Magnetic moments of MnTaF6 (P42/mcm)

The starting structure is that of AgNbF6 (P42/mcm), with Ag replaced by Mn, and Nb replaced by Ta.

Method
VASP relaxed the atoms and the lattice in PBE+U, with PBE PAW potentials (F, Mn_pv, Ta_pv), a 520 eV cutoff, Gaussian smearing of 0.05 eV, U = 3.9 eV on Mn d and 5×5×3 k-points along the computed cell's own vectors. r2SCAN was run once at that geometry, with no U, from the same starting spins. The spins are collinear and spin–orbit coupling is left out, so no moment has an orbital part. An atom's moment is the part within a sphere round it, so the atoms' moments needn't add up to the cell's. In a test, such moments on V to Ni lay typically 0.2 to 0.4 μB from measured ordered moments. In a test, a search of spin orders like the one below ended with antiparallel spins for three in four known antiferromagnets, and with parallel ones for seven in eight ferromagnets.

Computing times, on virtual CPUs of a shared Intel Xeon server
Method | k-points | Work | Runs | Total CPU time
PBE+U (VASP) | 5×5×3 | 1 cell of 16 atoms, relaxed | 4 | 23 min
r2SCAN (VASP) | 5×5×3 | 1 cell of 16 atoms, fixed geometry | 1 | 20 min
A total includes any relaxation, mostly from another method's geometry, and further runs for band edges, spin states, other properties or references, whose cells and meshes can differ.

The PBE+U formation energy is against the pure elements, each relaxed by the same method but with no U on Mn. It includes the fitted corrections of Wang et al. (2021) that the Materials Project uses: −0.462 eV for each F and −1.668 eV for each Mn. In a test on known compounds, such values lay typically 0.05 eV per atom from measured enthalpies, and over 0.18 in one case of ten. It doesn't show whether the crystal is stable against other compounds.

Structure
The crystal is tetragonal (P42/mcm). Its 16-atom cell in JSON:
{"lattice_angstrom": [[4.9664, 0.0, 0.0], [0.0, 4.9664, 0.0], [0.0, 0.0, 8.492]], "species": ["F", "F", "F", "F", "F", "F", "F", "F", "F", "F", "F", "F", "Mn", "Mn", "Ta", "Ta"], "fractional": [[0.2241, 0.7759, 0.3469], [0.7759, 0.2241, 0.3469], [0.7759, 0.7759, 0.1531], [0.2241, 0.2241, 0.1531], [0.2763, 0.7237, 0.0], [0.7237, 0.7237, 0.5], [0.2763, 0.2763, 0.5], [0.7237, 0.2763, 0.0], [0.2241, 0.2241, 0.8469], [0.2241, 0.7759, 0.6531], [0.7759, 0.2241, 0.6531], [0.7759, 0.7759, 0.8469], [0.5, 0.5, 0.25], [0.5, 0.5, 0.75], [0.0, 0.0, 0.5], [0.0, 0.0, 0.0]]}

Spin moments in μB, in the same order of atoms:
PBE+U: 0.00 0.00 0.00 0.00 0.02 0.02 0.02 0.02 0.00 0.00 0.00 0.00 4.67 4.67 −0.73 −0.73
r2SCAN: 0.00 0.00 0.00 0.00 0.02 0.02 0.02 0.02 0.00 0.00 0.00 0.00 4.62 4.62 −0.73 −0.73

Results
Property | Method and value
Net spin moment of the 16-atom cell | PBE+U gives 8.00 μB, r2SCAN gives 8.01 μB
Formation energy | PBE+U gives −3.149 eV/atom
Volume | PBE+U gives 13.09 Å³ per atom

In PBE+U the state given has antiparallel spins that don't cancel, and a gap at the computed k-points. Its spins started with sizes of 5 μB on Mn. The crystal was first relaxed from a start with parallel spins, and one other pattern of signs was then tried at that geometry. The first state is the one given. The other had antiparallel spins that cancel, and lay 325 meV per atom of Mn above it. An order that wasn't tried may lie lower. The relaxation kept the symmetry of the atoms and their starting spins. Any distortions of under 0.02 Å were then averaged out.